Relaxed structures: Ag2In2Sn

In Ag2In2Sn, every Sn atom was replaced by Si or Bi. Each began in the structure of Ag2In2Sn, and the atoms and the lattice relaxed within its symmetry.

Ag2In2Bi (Cm), held on the lattice of Ag2In2Sn, relaxed in PBEsol (Quantum ESPRESSO):
{"group": "Cm", "cell": {"a": 9.73, "b": 4.307, "c": 6.763, "beta": 130.9}, "sites": [["Ag", "2a", 0.0031, 0, 0.004], ["Ag", "2a", 0.2095, 0, 0.8246], ["Bi", "2a", 0.4006, 0, 0.6169], ["In", "2a", 0.0918, 0.5, 0.3819], ["In", "2a", 0.295, 0.5, 0.1726]]}
